Y8C2BiSb3 (Amm2)

Y8C2BiSb3 was modelled from Y4CSb2 (I4/mmm) by replacing 25% of the Sb by Bi in an ordered pattern.

Our DFT code relaxed the cell in r2SCAN, with our DFT code's soft PAW datasets, plane waves to 500 eV, Gaussian smearing of 0.1 eV. That geometry also served for the hybrid HSEsol+SOC (our DFT code). A copy was also relaxed with the hybrid HSE06 (our DFT code) and PBEsol (our DFT code).

Computing times, on virtual CPUs of a shared AMD EPYC server
Method | k-points | One run
r2SCAN (our DFT code) | 5×5×5 | 2.1 min on 1 CPU
r2SCAN (GPAW) | 5×5×5 | not given
PBEsol (our DFT code) | 5×5×5 | 73 s on 1 CPU
r2SCAN+SOC (our DFT code) | 5×5×5 | 2 min on 4 CPUs
HSEsol+SOC (our DFT code) | 5×5×5 | 7.9 min on 16 CPUs
HSE06 (our DFT code) | 5×5×5 | 73 s on 8 CPUs
One run is the wall time to compute the 14-atom cell from scratch, at fixed geometry with those k-points, plus any analysis of its bands, orbitals and charges, which differs between methods.

The formation energy's elemental references include diamond-cubic C. HSE06 tends to make a metal's bands too wide and its moments too large, so a GGA is often nearer to measurement. HSEsol+SOC tends to make a metal's bands too wide and its moments too large, so a GGA is often nearer to measurement. HSEsol is HSE06's screened hybrid on PBEsol in place of PBE. The density of states is a broadened average over interpolated bands, and can be 20% or more from the value at the Fermi level itself.

Orthorhombic, Amm2 (No. 38), with a = 6.786 Å, b = 6.786 Å, c = 15.780 Å
C 2a (0, 0, 0.9999), 2b (1/2, 0, 0.4995)
Y 8f (0.247, 0.253, 0.0008), 2b (1/2, 0, 0.6557), 2a (0, 0, 0.1581), 2a (0, 0, 0.8428), 2b (1/2, 0, 0.3423)
Bi 2b (1/2, 0, 0.8564)
Sb 2a (0, 0, 0.3579), 2a (0, 0, 0.6428), 2b (1/2, 0, 0.1413)

At 0 K, the machine-learned potential MACE-MPA-0 finds no imaginary vibration in a supercell of 56 atoms.

Formation energy (eV/atom): r2SCAN gives −0.966, HSE06 gives −0.935, PBEsol gives −0.836
Volume per atom (Å³): r2SCAN gives 25.95, HSE06 gives 25.76, PBEsol gives 25.07
Density of states within 0.4 eV of E_F (states/eV per atom): r2SCAN gives 0.68, HSE06 gives 0.61, PBEsol gives 0.70, HSEsol+SOC gives 0.62

It has no band gap in r2SCAN, and the states at the Fermi level are mainly Y d. It has none in HSEsol+SOC or HSE06 either.